Relaxed structures: NaBaAgSnS4

In NaBaAgSnS4, every Sn atom was replaced by Ti, Ge or Hf. Each began in the structure of NaBaAgSnS4, and the atoms and the lattice relaxed within its symmetry.

NaBaAgSnS4 (I-4), relaxed in PBEsol (VASP):
{"group": "I-4", "cell": {"a": 7.06, "c": 7.993}, "sites": [["Ag", "2b", 0, 0, 0.5], ["Ba", "2d", 0, 0.5, 0.75], ["Na", "2a", 0, 0, 0], ["S", "8g", 0.1886, 0.7092, 0.4192], ["Sn", "2c", 0, 0.5, 0.25]]}

NaBaAgSnS4 (I-4), relaxed in WC (GPAW):
{"group": "I-4", "cell": {"a": 7.07, "c": 8.011}, "sites": [["Ag", "2b", 0, 0, 0.5], ["Ba", "2d", 0, 0.5, 0.75], ["Na", "2a", 0, 0, 0], ["S", "8g", 0.1884, 0.7089, 0.4189], ["Sn", "2c", 0, 0.5, 0.25]]}

NaBaAgSnS4 (I-4), relaxed in SCAN+rVV10 (VASP):
{"group": "I-4", "cell": {"a": 7.082, "c": 8.05}, "sites": [["Ag", "2b", 0, 0, 0.5], ["Ba", "2d", 0, 0.5, 0.75], ["Na", "2a", 0, 0, 0], ["S", "8g", 0.1904, 0.7053, 0.4177], ["Sn", "2c", 0, 0.5, 0.25]]}

NaBaAgSnS4 (I-4), relaxed in HSE06 (VASP):
{"group": "I-4", "cell": {"a": 7.127, "c": 8.167}, "sites": [["Ag", "2b", 0, 0, 0.5], ["Ba", "2d", 0, 0.5, 0.75], ["Na", "2a", 0, 0, 0], ["S", "8g", 0.188, 0.7026, 0.4161], ["Sn", "2c", 0, 0.5, 0.25]]}

NaBaAgTiS4 (I-4), relaxed in SCAN+rVV10 (VASP):
{"group": "I-4", "cell": {"a": 6.95, "c": 8.061}, "sites": [["Ag", "2b", 0, 0, 0.5], ["Ba", "2d", 0, 0.5, 0.75], ["Na", "2a", 0, 0, 0], ["S", "8g", 0.1825, 0.6985, 0.4086], ["Ti", "2c", 0, 0.5, 0.25]]}

NaBaAgTiS4 (I-4), relaxed in HSE06 (VASP):
{"group": "I-4", "cell": {"a": 7.0, "c": 8.121}, "sites": [["Ag", "2b", 0, 0, 0.5], ["Ba", "2d", 0, 0.5, 0.75], ["Na", "2a", 0, 0, 0], ["S", "8g", 0.1803, 0.6956, 0.4077], ["Ti", "2c", 0, 0.5, 0.25]]}

NaBaAgGeS4 (I-4), relaxed in SCAN+rVV10 (VASP):
{"group": "I-4", "cell": {"a": 6.942, "c": 7.935}, "sites": [["Ag", "2b", 0, 0, 0.5], ["Ba", "2d", 0, 0.5, 0.75], ["Ge", "2c", 0, 0.5, 0.25], ["Na", "2a", 0, 0, 0], ["S", "8g", 0.1793, 0.6954, 0.4062]]}

NaBaAgGeS4 (I-4), relaxed in HSE06 (VASP):
{"group": "I-4", "cell": {"a": 6.995, "c": 8.019}, "sites": [["Ag", "2b", 0, 0, 0.5], ["Ba", "2d", 0, 0.5, 0.75], ["Ge", "2c", 0, 0.5, 0.25], ["Na", "2a", 0, 0, 0], ["S", "8g", 0.1768, 0.693, 0.4056]]}

NaBaAgHfS4 (I-4), relaxed in WC (GPAW):
{"group": "I-4", "cell": {"a": 7.019, "c": 8.128}, "sites": [["Ag", "2b", 0, 0, 0.5], ["Ba", "2d", 0, 0.5, 0.75], ["Hf", "2c", 0, 0.5, 0.25], ["Na", "2a", 0, 0, 0], ["S", "8g", 0.1895, 0.7065, 0.4168]]}

NaBaAgHfS4 (I-4), relaxed in r2SCAN (GPAW):
{"group": "I-4", "cell": {"a": 7.09, "c": 8.283}, "sites": [["Ag", "2b", 0, 0, 0.5], ["Ba", "2d", 0, 0.5, 0.75], ["Hf", "2c", 0, 0.5, 0.25], ["Na", "2a", 0, 0, 0], ["S", "8g", 0.1897, 0.7028, 0.4141]]}

NaBaAgHfS4 (I-4), relaxed in SCAN+rVV10 (VASP):
{"group": "I-4", "cell": {"a": 7.032, "c": 8.17}, "sites": [["Ag", "2b", 0, 0, 0.5], ["Ba", "2d", 0, 0.5, 0.75], ["Hf", "2c", 0, 0.5, 0.25], ["Na", "2a", 0, 0, 0], ["S", "8g", 0.19, 0.7027, 0.4153]]}

NaBaAgGeS4 (I-4), held on the lattice of NaBaAgSnS4, relaxed in PBEsol (VASP):
{"group": "I-4", "cell": {"a": 7.059, "c": 7.993}, "sites": [["Ag", "2b", 0, 0, 0.5], ["Ba", "2d", 0, 0.5, 0.75], ["Ge", "2c", 0, 0.5, 0.25], ["Na", "2a", 0, 0, 0], ["S", "8g", 0.1717, 0.698, 0.4081]]}

NaBaAgGeS4 (I-4), held on the lattice of NaBaAgSnS4, relaxed in SCAN+rVV10 (VASP):
{"group": "I-4", "cell": {"a": 7.081, "c": 8.05}, "sites": [["Ag", "2b", 0, 0, 0.5], ["Ba", "2d", 0, 0.5, 0.75], ["Ge", "2c", 0, 0.5, 0.25], ["Na", "2a", 0, 0, 0], ["S", "8g", 0.1747, 0.6942, 0.406]]}

NaBaAgGeS4 (I-4), held on the lattice of NaBaAgSnS4, relaxed in HSE06 (VASP):
{"group": "I-4", "cell": {"a": 7.126, "c": 8.168}, "sites": [["Ag", "2b", 0, 0, 0.5], ["Ba", "2d", 0, 0.5, 0.75], ["Ge", "2c", 0, 0.5, 0.25], ["Na", "2a", 0, 0, 0], ["S", "8g", 0.172, 0.691, 0.4057]]}
